Relaxed structures from a DFT study of 2H-WSe2 (P63/mmc) with P on 1.56% of the Se sites (5.0×10²⁰ cm⁻³); bulk layered crystal, periodic array of neutral dopants, at the undoped r2SCAN+rVV10 lattice

They can include metastable forms, forms that only their symmetry keeps from distorting, and reference structures, such as a clean host or a free molecule. Many lattices were held, and may come from another functional.

A doped cell (1 P, 63 Se and 32 W atoms), relaxed in r2SCAN+rVV10 on the undoped crystal's lattice:
96
Lattice="0 0 13.1509 13.2001 0 0 6.6001 11.4316 0" pbc="T T T"
Se 1.648 0.952 1.626
Se 4.95 0.952 1.624
Se 8.252 0.952 1.626
Se 11.55 0.952 1.625
Se 3.3 3.811 1.624
Se 6.6 3.811 1.624
Se 9.9 3.809 1.624
Se 13.2 3.809 1.624
Se 4.95 6.67 1.626
Se 8.249 6.669 1.624
Se 11.55 6.668 1.623
Se 14.852 6.669 1.624
Se 6.6 9.526 1.625
Se 9.898 9.527 1.624
Se 13.202 9.527 1.624
Se 16.5 9.526 1.625
W 3.3 1.905 3.293
W 6.601 1.905 3.293
W 9.902 1.904 3.296
W 13.198 1.904 3.296
W 4.95 4.764 3.293
W 8.251 4.764 3.292
W 11.55 4.763 3.292
W 14.85 4.764 3.292
W 6.6 7.623 3.296
W 9.9 7.621 3.292
W 13.2 7.621 3.292
W 16.5 7.623 3.296
W 8.248 10.478 3.296
W 11.55 10.478 3.292
W 14.852 10.478 3.296
W 18.15 10.479 3.295
Se 11.55 0.948 4.968
Se 1.65 0.953 4.962
Se 4.95 0.952 4.96
Se 8.25 0.953 4.962
Se 3.3 3.811 4.96
Se 6.601 3.811 4.96
Se 9.901 3.811 4.961
Se 13.2 3.811 4.961
Se 4.95 6.669 4.962
Se 8.251 6.669 4.961
Se 11.55 6.668 4.96
Se 14.85 6.669 4.961
Se 6.596 9.529 4.968
Se 9.9 9.526 4.961
Se 13.2 9.526 4.961
Se 16.505 9.529 4.968
Se 3.302 1.906 8.185
Se 6.598 1.906 8.185
Se 9.909 1.89 8.194
Se 13.191 1.89 8.194
Se 4.95 4.761 8.185
Se 8.249 4.762 8.188
Se 11.55 4.76 8.19
Se 14.851 4.762 8.188
Se 6.592 7.636 8.194
Se 9.897 7.623 8.19
Se 13.203 7.623 8.19
Se 16.509 7.636 8.194
Se 8.233 10.479 8.194
Se 11.55 10.48 8.188
Se 14.868 10.479 8.194
P 18.15 10.479 8.321
W 11.55 0.918 9.859
W 1.657 0.956 9.855
W 4.95 0.955 9.854
W 8.243 0.956 9.855
W 3.302 3.809 9.854
W 6.598 3.809 9.854
W 9.899 3.808 9.856
W 13.202 3.808 9.856
W 4.95 6.661 9.855
W 8.247 6.669 9.856
W 11.55 6.668 9.856
W 14.853 6.669 9.856
W 6.57 9.544 9.859
W 9.899 9.529 9.856
W 13.202 9.529 9.856
W 16.53 9.544 9.859
Se 3.302 1.906 11.524
Se 6.598 1.906 11.524
Se 9.894 1.902 11.521
Se 13.206 1.902 11.521
Se 4.95 4.761 11.524
Se 8.248 4.762 11.521
Se 11.55 4.761 11.521
Se 14.852 4.762 11.521
Se 6.595 7.617 11.521
Se 9.898 7.622 11.521
Se 13.202 7.622 11.521
Se 16.506 7.617 11.521
Se 8.25 10.486 11.521
Se 11.55 10.481 11.521
Se 14.85 10.486 11.521
Se 18.15 10.479 11.57
